Crystal record: GaAsS4 (I-4)

GaAsS4 was derived from AlAsS4 (I-4) by replacing Al by Ga.

Structure relaxed by r2SCAN in the program VASP. Also run on that structure: the hybrid HSE06 (VASP). Relaxed separately: PBEsol (VASP).

Computing times, on virtual CPUs of a shared Intel Xeon server
Method | k-points | One run
r2SCAN (VASP) | 6×6×6 | not given
PBEsol (VASP) | 6×6×6 | not given
mBJ (VASP) | 6×6×6 | not given
TASK (GPAW) | 6×6×6 | 1.7 min on 2 CPUs
PBE0 (VASP) | 3×3×3 | not given
HSE06 (VASP) | 3×3×3 | not given
One run is the wall time to compute the 6-atom cell from scratch, at fixed geometry with those k-points, plus any analysis of its bands, orbitals and charges, which differs between methods.

The formation energy's elemental references include the S8 molecule. For the thermal conductivity, force constants were fitted to randomly displaced supercells, with k-meshes of their own, for the phonons' Boltzmann equation with three-phonon, four-phonon and isotope scattering. The crystal is perfect, ordered and at its 0 K volume, and conduction and scattering by electrons are left out. With r2SCAN or PBEsol, half of about 90 measured crystals came within a fifth and nine in ten within a factor of 2, not counting the softest and most anharmonic, for which no value is given. Where no program gave Born charges under r2SCAN, PBEsol's were used, which in eleven tests changed a value by up to 4%. A learned potential lacks long-range dipole forces, and is typically 10 to 25% from DFT.

The crystal is tetragonal (I-4). Its primitive cell in extended XYZ format, in Å:
6
Lattice="-2.8267 2.8267 4.5312 2.8267 -2.8267 4.5312 2.8267 2.8267 -4.5312" pbc="T T T"
Ga 0 0 0
S -1.317 1.52 5.652
S 1.52 1.317 3.411
S 4.144 1.307 1.121
S 1.307 1.509 -1.121
As 2.827 0 2.266

At 0 K, r2SCAN finds no imaginary vibration at the zone centre.

Band gap (eV): r2SCAN gives 2.14, HSE06 gives 2.92, PBEsol gives 1.51
Formation energy (eV/atom): r2SCAN gives −0.363, PBEsol gives −0.261
Volume per atom (Å³): r2SCAN gives 24.14, PBEsol gives 23.18
Mean lattice thermal conductivity at 300 K (W/(m K)): r2SCAN gives 5.36, PBEsol gives 3.16

In r2SCAN the gap is indirect; the valence edge is mainly S p; the conduction edge is mainly S p and As s.